Relaxed structures: KNa2BN2

In KNa2BN2, every K atom was replaced by Li, Rb or Cs. Each began in the structure of KNa2BN2, and the atoms and the lattice relaxed within its symmetry.

KNa2BN2 (I4/mmm), relaxed in r2SCAN (VASP):
{"group": "I4/mmm", "cell": {"a": 4.202, "c": 10.263}, "sites": [["B", "2b", 0, 0, 0.5], ["K", "2a", 0, 0, 0], ["N", "4e", 0, 0, 0.369], ["Na", "4d", 0, 0.5, 0.25]]}

KNa2BN2 (I4/mmm), relaxed in PBEsol (VASP):
{"group": "I4/mmm", "cell": {"a": 4.19, "c": 10.349}, "sites": [["B", "2b", 0, 0, 0.5], ["K", "2a", 0, 0, 0], ["N", "4e", 0, 0, 0.3694], ["Na", "4d", 0, 0.5, 0.25]]}

KNa2BN2 (I4/mmm), relaxed in WC (GPAW):
{"group": "I4/mmm", "cell": {"a": 4.19, "c": 10.363}, "sites": [["B", "2b", 0, 0, 0.5], ["K", "2a", 0, 0, 0], ["N", "4e", 0, 0, 0.3697], ["Na", "4d", 0, 0.5, 0.25]]}

KNa2BN2 (I4/mmm), relaxed in rSCAN (GPAW):
{"group": "I4/mmm", "cell": {"a": 4.196, "c": 10.279}, "sites": [["B", "2b", 0, 0, 0.5], ["K", "2a", 0, 0, 0], ["N", "4e", 0, 0, 0.3694], ["Na", "4d", 0, 0.5, 0.25]]}

KNa2BN2 (I4/mmm), relaxed in LDA (SIESTA):
{"group": "I4/mmm", "cell": {"a": 4.114, "c": 10.217}, "sites": [["B", "2b", 0, 0, 0.5], ["K", "2a", 0, 0, 0], ["N", "4e", 0, 0, 0.3673], ["Na", "4d", 0, 0.5, 0.25]]}

LiNa2BN2 (I4/mmm), unstable to distortion according to a learned potential, relaxed in PBEsol (VASP):
{"group": "I4/mmm", "cell": {"a": 3.844, "c": 10.875}, "sites": [["B", "2b", 0, 0, 0.5], ["Li", "2a", 0, 0, 0], ["N", "4e", 0, 0, 0.376], ["Na", "4d", 0, 0.5, 0.25]]}

LiNa2BN2 (I4/mmm), unstable to distortion according to a learned potential, relaxed in WC (GPAW):
{"group": "I4/mmm", "cell": {"a": 3.846, "c": 10.884}, "sites": [["B", "2b", 0, 0, 0.5], ["Li", "2a", 0, 0, 0], ["N", "4e", 0, 0, 0.3762], ["Na", "4d", 0, 0.5, 0.25]]}

LiNa2BN2 (I4/mmm), unstable to distortion according to a learned potential, relaxed in rSCAN (GPAW):
{"group": "I4/mmm", "cell": {"a": 3.844, "c": 10.842}, "sites": [["B", "2b", 0, 0, 0.5], ["Li", "2a", 0, 0, 0], ["N", "4e", 0, 0, 0.3764], ["Na", "4d", 0, 0.5, 0.25]]}

LiNa2BN2 (I4/mmm), unstable to distortion according to a learned potential, relaxed in LDA (SIESTA):
{"group": "I4/mmm", "cell": {"a": 3.789, "c": 10.803}, "sites": [["B", "2b", 0, 0, 0.5], ["Li", "2a", 0, 0, 0], ["N", "4e", 0, 0, 0.3746], ["Na", "4d", 0, 0.5, 0.25]]}

RbNa2BN2 (I4/mmm), relaxed in PBEsol (VASP):
{"group": "I4/mmm", "cell": {"a": 4.314, "c": 10.107}, "sites": [["B", "2b", 0, 0, 0.5], ["N", "4e", 0, 0, 0.3662], ["Na", "4d", 0, 0.5, 0.25], ["Rb", "2a", 0, 0, 0]]}

RbNa2BN2 (I4/mmm), relaxed in WC (GPAW):
{"group": "I4/mmm", "cell": {"a": 4.314, "c": 10.119}, "sites": [["B", "2b", 0, 0, 0.5], ["N", "4e", 0, 0, 0.3665], ["Na", "4d", 0, 0.5, 0.25], ["Rb", "2a", 0, 0, 0]]}

RbNa2BN2 (I4/mmm), relaxed in rSCAN (GPAW):
{"group": "I4/mmm", "cell": {"a": 4.338, "c": 9.995}, "sites": [["B", "2b", 0, 0, 0.5], ["N", "4e", 0, 0, 0.3656], ["Na", "4d", 0, 0.5, 0.25], ["Rb", "2a", 0, 0, 0]]}

RbNa2BN2 (I4/mmm), relaxed in LDA (SIESTA):
{"group": "I4/mmm", "cell": {"a": 4.25, "c": 9.9}, "sites": [["B", "2b", 0, 0, 0.5], ["N", "4e", 0, 0, 0.363], ["Na", "4d", 0, 0.5, 0.25], ["Rb", "2a", 0, 0, 0]]}

CsNa2BN2 (I4/mmm), relaxed in PBEsol (VASP):
{"group": "I4/mmm", "cell": {"a": 4.461, "c": 9.912}, "sites": [["B", "2b", 0, 0, 0.5], ["Cs", "2a", 0, 0, 0], ["N", "4e", 0, 0, 0.3634], ["Na", "4d", 0, 0.5, 0.25]]}

CsNa2BN2 (I4/mmm), relaxed in WC (GPAW):
{"group": "I4/mmm", "cell": {"a": 4.46, "c": 9.914}, "sites": [["B", "2b", 0, 0, 0.5], ["Cs", "2a", 0, 0, 0], ["N", "4e", 0, 0, 0.3636], ["Na", "4d", 0, 0.5, 0.25]]}

CsNa2BN2 (I4/mmm), relaxed in rSCAN (GPAW):
{"group": "I4/mmm", "cell": {"a": 4.501, "c": 9.815}, "sites": [["B", "2b", 0, 0, 0.5], ["Cs", "2a", 0, 0, 0], ["N", "4e", 0, 0, 0.3629], ["Na", "4d", 0, 0.5, 0.25]]}

CsNa2BN2 (I4/mmm), relaxed in LDA (SIESTA):
{"group": "I4/mmm", "cell": {"a": 4.383, "c": 9.753}, "sites": [["B", "2b", 0, 0, 0.5], ["Cs", "2a", 0, 0, 0], ["N", "4e", 0, 0, 0.3608], ["Na", "4d", 0, 0.5, 0.25]]}

RbNa2BN2 (I4/mmm), held on the lattice of KNa2BN2, relaxed in r2SCAN (VASP):
{"group": "I4/mmm", "cell": {"a": 4.202, "c": 10.264}, "sites": [["B", "2b", 0, 0, 0.5], ["N", "4e", 0, 0, 0.3692], ["Na", "4d", 0, 0.5, 0.25], ["Rb", "2a", 0, 0, 0]]}

RbNa2BN2 (I4/mmm), held on the lattice of KNa2BN2, relaxed in PBEsol (VASP):
{"group": "I4/mmm", "cell": {"a": 4.19, "c": 10.348}, "sites": [["B", "2b", 0, 0, 0.5], ["N", "4e", 0, 0, 0.3696], ["Na", "4d", 0, 0.5, 0.25], ["Rb", "2a", 0, 0, 0]]}

RbNa2BN2 (I4/mmm), held on the lattice of KNa2BN2, relaxed in WC (GPAW):
{"group": "I4/mmm", "cell": {"a": 4.19, "c": 10.364}, "sites": [["B", "2b", 0, 0, 0.5], ["N", "4e", 0, 0, 0.3699], ["Na", "4d", 0, 0.5, 0.25], ["Rb", "2a", 0, 0, 0]]}

RbNa2BN2 (I4/mmm), held on the lattice of KNa2BN2, relaxed in rSCAN (GPAW):
{"group": "I4/mmm", "cell": {"a": 4.196, "c": 10.279}, "sites": [["B", "2b", 0, 0, 0.5], ["N", "4e", 0, 0, 0.3696], ["Na", "4d", 0, 0.5, 0.25], ["Rb", "2a", 0, 0, 0]]}

RbNa2BN2 (I4/mmm), held on the lattice of KNa2BN2, relaxed in LDA (SIESTA):
{"group": "I4/mmm", "cell": {"a": 4.114, "c": 10.217}, "sites": [["B", "2b", 0, 0, 0.5], ["N", "4e", 0, 0, 0.3675], ["Na", "4d", 0, 0.5, 0.25], ["Rb", "2a", 0, 0, 0]]}
